Relaxed structures: V2Ir3Al

Films of V2Ir3Al with (110) faces were cut to different thicknesses. Each has the bulk's composition, and bare surfaces. The in-plane lattice was held at the bulk's, and all atoms relaxed.

The (110) surface of V2Ir3Al (P4/mmm), 3.9 Å film, relaxed in r2SCAN:
12
Lattice="10.4168 0 0 0 3.9579 0 0 0 14.9688" pbc="T T F"
Al 5.208 1.979 6.316
Ir 3.542 0 6.523
Ir 6.875 0 6.523
V 1.964 1.979 6.616
V 8.453 1.979 6.616
Ir 0 0 6.695
Ir 0 1.979 8.274
V 1.964 0 8.353
V 8.453 0 8.353
Ir 3.542 1.979 8.446
Ir 6.875 1.979 8.446
Al 5.208 0 8.652

The (110) surface of V2Ir3Al (P4/mmm), 3.9 Å film, relaxed in PBEsol:
12
Lattice="10.432 0 0 0 3.934 0 0 0 14.9688" pbc="T T F"
Al 5.216 1.967 6.329
Ir 3.532 0 6.528
Ir 6.9 0 6.528
V 1.932 1.967 6.626
V 8.5 1.967 6.626
Ir 0 0 6.681
V 1.932 0 8.343
V 8.5 0 8.343
Ir 0 1.967 8.288
Ir 3.532 1.967 8.441
Ir 6.9 1.967 8.441
Al 5.216 0 8.64

The (110) surface of V2Ir3Al (P4/mmm), 3.9 Å film, relaxed in r2SCAN+SOC:
12
Lattice="10.4242 0 0 0 3.9556 0 0 0 14.9688" pbc="T T F"
Al 5.212 1.978 6.266
Ir 3.586 0 6.523
Ir 6.838 0 6.523
V 2.019 1.978 6.614
V 8.405 1.978 6.614
Ir 0 0 6.734
Ir 0 1.978 8.235
V 2.019 0 8.355
V 8.405 0 8.355
Ir 3.586 1.978 8.446
Ir 6.838 1.978 8.446
Al 5.212 0 8.703

The (110) surface of V2Ir3Al (P4/mmm), 5.9 Å film, relaxed in r2SCAN:
18
Lattice="10.4168 0 0 0 3.9579 0 0 0 16.9376" pbc="T T F"
Al 5.208 1.979 6.098
Ir 3.562 0 6.529
Ir 6.855 0 6.529
Ir 0 0 6.661
V 1.975 1.979 6.67
V 8.442 1.979 6.67
V 1.813 0 8.469
Al 5.208 0 8.469
V 8.604 0 8.469
Ir 0 1.979 8.469
Ir 3.627 1.979 8.469
Ir 6.789 1.979 8.469
Ir 0 0 10.276
V 1.975 1.979 10.267
V 8.442 1.979 10.267
Ir 3.562 0 10.408
Ir 6.855 0 10.408
Al 5.208 1.979 10.84

The (110) surface of V2Ir3Al (P4/mmm), 5.9 Å film, relaxed in PBEsol:
18
Lattice="10.432 0 0 0 3.934 0 0 0 16.9376" pbc="T T F"
Al 5.216 1.967 6.119
Ir 3.546 0 6.539
Ir 6.886 0 6.539
Ir 0 0 6.672
V 1.944 1.967 6.681
V 8.488 1.967 6.681
V 1.814 0 8.469
Al 5.216 0 8.469
V 8.618 0 8.469
Ir 0 1.967 8.469
Ir 3.616 1.967 8.469
Ir 6.816 1.967 8.469
Ir 0 0 10.266
V 1.944 1.967 10.256
V 8.488 1.967 10.256
Ir 3.546 0 10.398
Ir 6.886 0 10.398
Al 5.216 1.967 10.819

The (110) surface of V2Ir3Al (P4/mmm), 5.9 Å film, relaxed in r2SCAN+SOC:
18
Lattice="10.4242 0 0 0 3.9556 0 0 0 16.9376" pbc="T T F"
Al 5.212 1.978 6.107
Ir 3.568 0 6.529
Ir 6.856 0 6.529
Ir 0 0 6.668
V 1.974 1.978 6.666
V 8.451 1.978 6.666
V 1.819 0 8.469
Al 5.212 0 8.469
V 8.605 0 8.469
Ir 0 1.978 8.469
Ir 3.63 1.978 8.469
Ir 6.794 1.978 8.469
Ir 0 0 10.27
V 1.974 1.978 10.272
V 8.451 1.978 10.272
Ir 3.568 0 10.408
Ir 6.856 0 10.408
Al 5.212 1.978 10.831

The (110) surface of V2Ir3Al (P4/mmm), 7.9 Å film, relaxed in r2SCAN:
24
Lattice="10.4168 0 0 0 3.9579 0 0 0 18.9064" pbc="T T F"
Al 5.208 1.979 6.189
Ir 3.473 0 6.501
Ir 6.944 0 6.501
Ir 0 0 6.684
V 1.904 1.979 6.682
V 8.513 1.979 6.682
Al 5.208 0 8.329
V 1.825 0 8.505
V 8.591 0 8.505
Ir 0 1.979 8.499
Ir 3.62 1.979 8.46
Ir 6.797 1.979 8.46
Ir 0 0 10.407
Ir 3.62 0 10.446
Ir 6.797 0 10.446
V 1.825 1.979 10.401
V 8.591 1.979 10.401
Al 5.208 1.979 10.577
V 1.904 0 12.224
V 8.513 0 12.224
Ir 0 1.979 12.222
Ir 3.473 1.979 12.405
Ir 6.944 1.979 12.405
Al 5.208 0 12.718

The (110) surface of V2Ir3Al (P4/mmm), 7.9 Å film, relaxed in PBEsol:
24
Lattice="10.432 0 0 0 3.934 0 0 0 18.9064" pbc="T T F"
Al 5.216 1.967 6.19
Ir 3.468 0 6.516
Ir 6.964 0 6.516
Ir 0 0 6.697
V 1.878 1.967 6.707
V 8.554 1.967 6.707
Al 5.216 0 8.333
V 1.825 0 8.514
V 8.607 0 8.514
Ir 0 1.967 8.508
Ir 3.61 1.967 8.466
Ir 6.822 1.967 8.466
Ir 0 0 10.398
Ir 3.61 0 10.44
Ir 6.822 0 10.44
V 1.825 1.967 10.393
V 8.607 1.967 10.393
Al 5.216 1.967 10.573
V 1.878 0 12.199
V 8.554 0 12.199
Ir 0 1.967 12.21
Ir 3.468 1.967 12.391
Ir 6.964 1.967 12.391
Al 5.216 0 12.717

The (110) surface of V2Ir3Al (P4/mmm), 7.9 Å film, relaxed in r2SCAN+SOC:
24
Lattice="10.4242 0 0 0 3.9556 0 0 0 18.9064" pbc="T T F"
Al 5.212 1.978 6.191
Ir 3.475 0 6.501
Ir 6.949 0 6.501
Ir 0 0 6.68
V 1.898 1.978 6.687
V 8.526 1.978 6.687
Al 5.212 0 8.329
V 1.827 0 8.511
V 8.598 0 8.511
Ir 0 1.978 8.498
Ir 3.625 1.978 8.461
Ir 6.799 1.978 8.461
Ir 0 0 10.409
Ir 3.625 0 10.445
Ir 6.799 0 10.445
V 1.827 1.978 10.396
V 8.598 1.978 10.396
Al 5.212 1.978 10.577
V 1.898 0 12.219
V 8.526 0 12.219
Ir 0 1.978 12.226
Ir 3.475 1.978 12.405
Ir 6.949 1.978 12.405
Al 5.212 0 12.715
